Relaxed structures: LiYCl4

A uniaxial stress strained LiYCl4 along [010]. Positive strain is tensile. Indices refer to the conventional cell of the ordered crystal (C2/m). On the hexagonal axes of the simpler crystal in which Li and Y aren't told apart, [010] is of the type <11-20>. The atoms and the rest of the lattice relaxed, so that the only stress is the imposed one.

LiYCl4 (C2/m), relaxed in r2SCAN+D3(BJ)-ATM (our DFT code):
{"group": "C2/m", "cell": {"a": 13.462, "b": 3.909, "c": 6.544, "beta": 119.01}, "sites": [["Cl", "4i", 0.114, 0.5, 0.9511], ["Cl", "4i", 0.1246, 0, 0.4609], ["Li", "2a", 0, 0, 0], ["Y", "2d", 0, 0.5, 0.5]]}

LiYCl4 (C2/m), relaxed in vdW-DF-cx (SIESTA):
{"group": "C2/m", "cell": {"a": 13.194, "b": 3.891, "c": 6.475, "beta": 119.14}, "sites": [["Cl", "4i", 0.1179, 0.5, 0.9546], ["Cl", "4i", 0.1275, 0, 0.4621], ["Li", "2a", 0, 0, 0], ["Y", "2d", 0, 0.5, 0.5]]}

LiYCl4 (C2/m), -1% uniaxial strain along [010], relaxed in HSE06+D3 (VASP):
{"group": "C2/m", "cell": {"a": 13.659, "b": 3.873, "c": 6.625, "beta": 118.4}, "sites": [["Cl", "4i", 0.1097, 0.5, 0.2725], ["Cl", "4i", 0.1231, 0, 0.7802], ["Li", "2a", 0, 0, 0], ["Y", "2d", 0, 0.5, 0.5]]}

LiYCl4 (C2/m), -1% uniaxial strain along [010], relaxed in rVV10 (our DFT code):
{"group": "C2/m", "cell": {"a": 13.347, "b": 3.887, "c": 6.578, "beta": 119.52}, "sites": [["Cl", "4i", 0.1165, 0.5, 0.2782], ["Cl", "4i", 0.1286, 0, 0.7931], ["Li", "2a", 0, 0, 0], ["Y", "2d", 0, 0.5, 0.5]]}

LiYCl4 (C2/m), -1% uniaxial strain along [010], relaxed in r2SCAN+D3(BJ) (our DFT code):
{"group": "C2/m", "cell": {"a": 13.431, "b": 3.866, "c": 6.551, "beta": 119.04}, "sites": [["Cl", "4i", 0.1143, 0.5, 0.2765], ["Cl", "4i", 0.1259, 0, 0.7892], ["Li", "2a", 0, 0, 0], ["Y", "2d", 0, 0.5, 0.5]]}

LiYCl4 (C2/m), -1% uniaxial strain along [010], relaxed in r2SCAN+D3(BJ)-ATM (our DFT code):
{"group": "C2/m", "cell": {"a": 13.487, "b": 3.87, "c": 6.563, "beta": 118.91}, "sites": [["Cl", "4i", 0.1135, 0.5, 0.2758], ["Cl", "4i", 0.1253, 0, 0.7879], ["Li", "2a", 0, 0, 0], ["Y", "2d", 0, 0.5, 0.5]]}

LiYCl4 (C2/m), +1% uniaxial strain along [010], relaxed in HSE06+D3 (VASP):
{"group": "C2/m", "cell": {"a": 13.636, "b": 3.951, "c": 6.58, "beta": 118.67}, "sites": [["Cl", "4i", 0.1107, 0.5, 0.2743], ["Cl", "4i", 0.1213, 0, 0.7809], ["Li", "2a", 0, 0, 0], ["Y", "2d", 0, 0.5, 0.5]]}

LiYCl4 (C2/m), +1% uniaxial strain along [010], relaxed in rVV10 (our DFT code):
{"group": "C2/m", "cell": {"a": 13.217, "b": 3.966, "c": 6.536, "beta": 119.1}, "sites": [["Cl", "4i", 0.1175, 0.5, 0.9549], ["Cl", "4i", 0.1271, 0, 0.4605], ["Li", "2a", 0, 0, 0], ["Y", "2d", 0, 0.5, 0.5]]}

LiYCl4 (C2/m), +1% uniaxial strain along [010], relaxed in r2SCAN+D3(BJ) (our DFT code):
{"group": "C2/m", "cell": {"a": 13.33, "b": 3.944, "c": 6.512, "beta": 118.84}, "sites": [["Cl", "4i", 0.1152, 0.5, 0.9519], ["Cl", "4i", 0.1245, 0, 0.4591], ["Li", "2a", 0, 0, 0], ["Y", "2d", 0, 0.5, 0.5]]}

LiYCl4 (C2/m), +1% uniaxial strain along [010], relaxed in r2SCAN+D3(BJ)-ATM (our DFT code):
{"group": "C2/m", "cell": {"a": 13.397, "b": 3.948, "c": 6.524, "beta": 118.8}, "sites": [["Cl", "4i", 0.1144, 0.5, 0.9511], ["Cl", "4i", 0.1239, 0, 0.4592], ["Li", "2a", 0, 0, 0], ["Y", "2d", 0, 0.5, 0.5]]}

LiYCl4 (C2/m), +2% uniaxial strain along [010], relaxed in HSE06+D3 (VASP):
{"group": "C2/m", "cell": {"a": 13.606, "b": 3.99, "c": 6.558, "beta": 118.73}, "sites": [["Cl", "4i", 0.1114, 0.5, 0.9473], ["Cl", "4i", 0.1205, 0, 0.4594], ["Li", "2a", 0, 0, 0], ["Y", "2d", 0, 0.5, 0.5]]}

LiYCl4 (C2/m), +2% uniaxial strain along [010], relaxed in rVV10 (our DFT code):
{"group": "C2/m", "cell": {"a": 13.138, "b": 4.005, "c": 6.514, "beta": 118.83}, "sites": [["Cl", "4i", 0.1181, 0.5, 0.9547], ["Cl", "4i", 0.1265, 0, 0.4582], ["Li", "2a", 0, 0, 0], ["Y", "2d", 0, 0.5, 0.5]]}

LiYCl4 (C2/m), +2% uniaxial strain along [010], relaxed in r2SCAN+D3(BJ) (our DFT code):
{"group": "C2/m", "cell": {"a": 13.262, "b": 3.983, "c": 6.493, "beta": 118.61}, "sites": [["Cl", "4i", 0.1157, 0.5, 0.9518], ["Cl", "4i", 0.1238, 0, 0.4572], ["Li", "2a", 0, 0, 0], ["Y", "2d", 0, 0.5, 0.5]]}

LiYCl4 (C2/m), +2% uniaxial strain along [010], relaxed in r2SCAN+D3(BJ)-ATM (our DFT code):
{"group": "C2/m", "cell": {"a": 13.329, "b": 3.987, "c": 6.504, "beta": 118.58}, "sites": [["Cl", "4i", 0.115, 0.5, 0.9511], ["Cl", "4i", 0.1232, 0, 0.4573], ["Li", "2a", 0, 0, 0], ["Y", "2d", 0, 0.5, 0.5]]}

LiYCl4 (C2/m), +2% uniaxial strain along [010], relaxed in vdW-DF-cx (SIESTA):
{"group": "C2/m", "cell": {"a": 13.063, "b": 3.969, "c": 6.438, "beta": 118.69}, "sites": [["Cl", "4i", 0.1185, 0.5, 0.9545], ["Cl", "4i", 0.1263, 0, 0.4594], ["Li", "2a", 0, 0, 0], ["Y", "2d", 0, 0.5, 0.5]]}

LiYCl4 (C2/m), +2% uniaxial strain along [010], other dimensions held, relaxed in HSE06+D3 (VASP):
{"group": "C2/m", "cell": {"a": 13.649, "b": 3.99, "c": 6.603, "beta": 118.59}, "sites": [["Cl", "4i", 0.1102, 0.5, 0.2738], ["Cl", "4i", 0.1201, 0, 0.7783], ["Li", "2a", 0, 0, 0], ["Y", "2d", 0, 0.5, 0.5]]}

LiYCl4 (C2/m), +2% uniaxial strain along [010], other dimensions held, relaxed in rVV10 (our DFT code):
{"group": "C2/m", "cell": {"a": 13.284, "b": 4.005, "c": 6.557, "beta": 119.32}, "sites": [["Cl", "4i", 0.1168, 0.5, 0.9546], ["Cl", "4i", 0.1259, 0, 0.4611], ["Li", "2a", 0, 0, 0], ["Y", "2d", 0, 0.5, 0.5]]}

LiYCl4 (C2/m), +2% uniaxial strain along [010], other dimensions held, relaxed in r2SCAN+D3(BJ) (our DFT code):
{"group": "C2/m", "cell": {"a": 13.396, "b": 3.983, "c": 6.532, "beta": 119.06}, "sites": [["Cl", "4i", 0.1145, 0.5, 0.9518], ["Cl", "4i", 0.1232, 0, 0.4597], ["Li", "2a", 0, 0, 0], ["Y", "2d", 0, 0.5, 0.5]]}

LiYCl4 (C2/m), +2% uniaxial strain along [010], other dimensions held, relaxed in r2SCAN+D3(BJ)-ATM (our DFT code):
{"group": "C2/m", "cell": {"a": 13.465, "b": 3.987, "c": 6.543, "beta": 119.03}, "sites": [["Cl", "4i", 0.1138, 0.5, 0.951], ["Cl", "4i", 0.1226, 0, 0.4598], ["Li", "2a", 0, 0, 0], ["Y", "2d", 0, 0.5, 0.5]]}
